Crystal record: Mg4In2N (I41/amd)

The starting structure is a calculated one, made by putting other elements into a structure from the Materials Project or the Crystallography Open Database and relaxing it with the learned potential PET-OMat.

How was it computed?
Our DFT code relaxed the cell in r2SCAN, with our DFT code's soft PAW datasets, plane waves to 500 eV, Gaussian smearing of 0.1 eV. A copy was also relaxed with PBEsol (our DFT code) and the machine-learned potential MACE-MPA-0.

Computing times, on virtual CPUs of a shared AMD EPYC server
Method | k-points | One run
r2SCAN (our DFT code) | 7×7×7 | 87 s on 1 CPU
r2SCAN (VASP) | 7×7×7 | not given
PBEsol (our DFT code) | 7×7×7 | 55 s on 1 CPU
SCAN+rVV10 (VASP) | 7×7×7 | not given
r2SCAN+rVV10 (our DFT code) | 7×7×7 | 71 s on 1 CPU
HISS (our DFT code) | 7×7×7 | 51 s on 16 CPUs
HSE06 (our DFT code) | 7×7×7 | 51 s on 16 CPUs
MACE-MPA-0 | n/a | under 1 s on 1 CPU
One run is the wall time to compute the 14-atom cell from scratch, at fixed geometry with those k-points, plus any analysis of its bands, orbitals and charges, which differs between methods.

The density of states is a broadened average over interpolated bands, and can be 20% or more from the value at the Fermi level itself.

What does the calculation predict?
Property | r2SCAN | PBEsol | MACE-MPA-0
Formation energy (eV/atom) | −0.399 | −0.357 | −0.306
Volume per atom (Å³) | 18.16 | 18.06 | 18.16
Bulk modulus (GPa) | n/a | 63 | 59
Density of states within 0.4 eV of E_F (states/eV per atom) | 0.16 | 0.18 | n/a

It has no band gap in r2SCAN, and the states at the Fermi level are mainly In p. It has none in HISS or HSE06 either.

What is known of its stability?
At 0 K, PBEsol finds no imaginary vibration at the zone centre.

Where are the atoms?
The crystal is tetragonal (I41/amd). Its primitive cell in fractional coordinates:
a, b, c = 4.384, 4.384, 13.591 Å; α, β, γ = 99.28°, 80.72°, 90°
N 0.25 0.25 0.5
N 0.5 0.5 0
Mg 0.7479 0.2521 0.5043
Mg 0.0021 0.4979 0.9957
Mg 0.4979 0.0021 0.0043
Mg 0.2521 0.7479 0.4957
Mg 0.4197 0.5803 0.1605
Mg 0.3303 0.1697 0.3395
Mg 0.1697 0.3303 0.6605
Mg 0.5803 0.4197 0.8395
In 0.9127 0.0873 0.1747
In 0.8373 0.6627 0.3253
In 0.6627 0.8373 0.6747
In 0.0873 0.9127 0.8253